Relaxed structures: HfZrC2

Films of HfZrC2 with (100) faces were cut to different thicknesses. Each has the bulk's composition, and bare surfaces. Indices refer to the conventional cell of the ordered crystal (P4/nmm). On the cubic axes of the simpler crystal in which Zr and Hf aren't told apart, (100) is of the type {110}. The in-plane lattice was held at the bulk's, and all atoms relaxed.

The (100) surface of HfZrC2 (P4/nmm), 4.9 Å film, relaxed in PBEsol (VASP):
12
Lattice="3.2799 0 0 0 9.2761 0 0 0 16.2799" pbc="T T F"
C 0 1.186 6.55
Hf 0 3.491 6.63
C 0 5.777 6.571
Zr 0 8.1 6.595
Zr 1.64 1.162 8.14
C 1.64 3.494 8.14
Hf 1.64 5.794 8.14
C 1.64 8.099 8.14
C 0 1.186 9.73
Hf 0 3.491 9.65
C 0 5.777 9.709
Zr 0 8.1 9.685

The (100) surface of HfZrC2 (P4/nmm), 6.6 Å film, relaxed in PBEsol (VASP):
16
Lattice="3.2799 0 0 0 9.2761 0 0 0 17.9198" pbc="T T F"
C 0 1.193 6.617
C 0 5.773 6.63
Zr 0 8.096 6.6
Hf 0 3.492 6.665
C 1.64 8.1 8.013
Zr 1.64 1.159 8.055
C 1.64 3.493 8.056
Hf 1.64 5.797 8.058
C 0 1.176 9.907
Hf 0 3.479 9.862
C 0 5.783 9.864
Zr 0 8.117 9.865
Zr 1.64 1.18 11.32
C 1.64 3.503 11.29
Hf 1.64 5.784 11.254
C 1.64 8.083 11.303

The (100) surface of HfZrC2 (P4/nmm), 8.2 Å film, relaxed in PBEsol (VASP):
20
Lattice="3.2799 0 0 0 9.2761 0 0 0 19.5597" pbc="T T F"
C 0 1.191 6.544
C 0 5.774 6.58
Zr 0 8.092 6.603
Hf 0 3.498 6.664
Zr 1.64 1.162 8.109
C 1.64 3.495 8.095
Hf 1.64 5.794 8.13
C 1.64 8.099 8.063
C 0 1.173 9.78
Hf 0 3.482 9.78
C 0 5.785 9.78
Zr 0 8.112 9.78
Hf 1.64 5.794 11.43
Zr 1.64 1.162 11.451
C 1.64 3.495 11.465
C 1.64 8.099 11.497
Hf 0 3.498 12.896
C 0 1.191 13.016
C 0 5.774 12.98
Zr 0 8.092 12.957

The (100) surface of HfZrC2 (P4/nmm), 9.8 Å film, relaxed in PBEsol (VASP):
24
Lattice="3.2799 0 0 0 9.2761 0 0 0 21.1997" pbc="T T F"
C 0 1.194 6.576
C 0 5.773 6.612
Zr 0 8.089 6.61
Hf 0 3.498 6.677
C 1.64 8.098 8.044
Zr 1.64 1.161 8.091
C 1.64 3.495 8.085
Hf 1.64 5.794 8.119
C 0 1.174 9.807
Hf 0 3.482 9.833
C 0 5.783 9.81
Zr 0 8.112 9.82
Zr 1.64 1.164 11.379
C 1.64 3.493 11.389
Hf 1.64 5.794 11.366
C 1.64 8.102 11.393
Hf 0 3.482 13.081
C 0 5.781 13.114
Zr 0 8.115 13.108
C 0 1.178 13.156
Hf 1.64 5.778 14.523
Zr 1.64 1.187 14.589
C 1.64 3.503 14.587
C 1.64 8.082 14.624
